Monoclinic Ca2PbCl6 from first principles

This crystal was modelled from Ca2PbBr6 (C2/m) by replacing Br by Cl.

Method
We optimised the atoms and lattice with plane-wave r2SCAN+rVV10 in our DFT code, keeping the symmetry. We then ran the hybrid HSE06 (VASP) on the result. For comparison we relaxed it with rVV10 (our DFT code).

Computing times, on virtual CPUs of a shared AMD EPYC server
Method | k-points | One run
r2SCAN+rVV10 (our DFT code) | 6×3×6 | 55 s on 1 CPU
rVV10 (our DFT code) | 6×3×6 | 34 s on 1 CPU
MS1 (VASP) | 6×3×6 | not given
revTPSS (VASP) | 6×3×6 | not given
HSE06 (VASP) | 3×2×3 | not given
DD-r2SCANH (VASP) | 3×2×3 | not given
HSE06+BSE (VASP) | 5×3×5 | not given
One run is the wall time to compute the 9-atom cell from scratch, at fixed geometry with those k-points, plus any analysis of its bands, orbitals and charges, which differs between methods. One run of DD-r2SCANH (VASP) leaves out the run for its permittivity. The time of a method with +BSE in its name includes its semilocal bands and screening, but not the run whose gap it borrows.

The cell's proportions changed by 35% as it relaxed. A machine-learned potential finds that this structure, once disturbed, distorts and gains at least 6 meV per atom. Spin-orbit coupling is left out of the properties listed below, though the crystal holds Pb.

Structure
The crystal is monoclinic, C2/m (No. 12), with a = 15.960 Å, b = 4.368 Å, c = 7.049 Å, β = 99.9°. Its sites are Ca 4i (0.3493, 0, 0.401); Cl 4i (0.8387, 0, 0.153), 4i (0.1753, 0, 0.358), 4i (0.5105, 0, 0.275); Pb 2a (0, 0, 0). Ca has 7 Cl at 2.74 to 2.91 Å; Pb has 8 Cl at 2.91 to 3.43 Å.

Properties
Property | r2SCAN+rVV10 | HSE06 | rVV10
Band gap (eV) | 4.12 | 4.80 | 3.61
Formation energy (eV/atom) | −2.323 | n/a | −2.203
Volume per atom (Å³) | 26.89 | n/a | 27.23
Bulk modulus (GPa) | n/a | n/a | 29
Harmonic-mean electron mass (m_e) | 0.859 | n/a | 0.830
Harmonic-mean hole mass (m_e) | 1.83 | n/a | 1.83

In r2SCAN+rVV10 the gap is indirect; the valence edge is mainly Cl p; the conduction edge is mainly Pb p. The hybrid DD-r2SCANH in the program VASP disagrees on the band gap, giving 6.12 eV. LDA in the program VASP disagrees on the volume per atom, giving 24.95 Å³. Excitons were added by the Bethe-Salpeter equation (HSE06+BSE, in VASP), on PBEsol bands moved rigidly to the gap of HSE06. In tests, such excitons' binding energies lay up to 35% above those of published calculations. The ions are held still. In a polar crystal their screening weakens the real binding, at times severalfold if it is well under 1 eV. The equation's k-mesh and limited bands can put its refractive index 5% off, or 10% near the absorption edge. HSE06's gap is often 1 to 3 eV too narrow in a wide-gap crystal, and about 1 eV in a thin film, which puts the excitons too low by as much, and an index up to 15% too high. In HSE06+BSE, the lowest direct exciton's binding energy is 0.72 eV, the lowest bright exciton's energy is 4.15 eV and the mean refractive index at 589 nm is 2.07. The binding energy counts from the smallest direct gap, and that exciton is bright.

Stability
At 0 K, r2SCAN+rVV10 finds a vibration that is very soft or unstable, though rVV10 finds no imaginary vibration at the zone centre.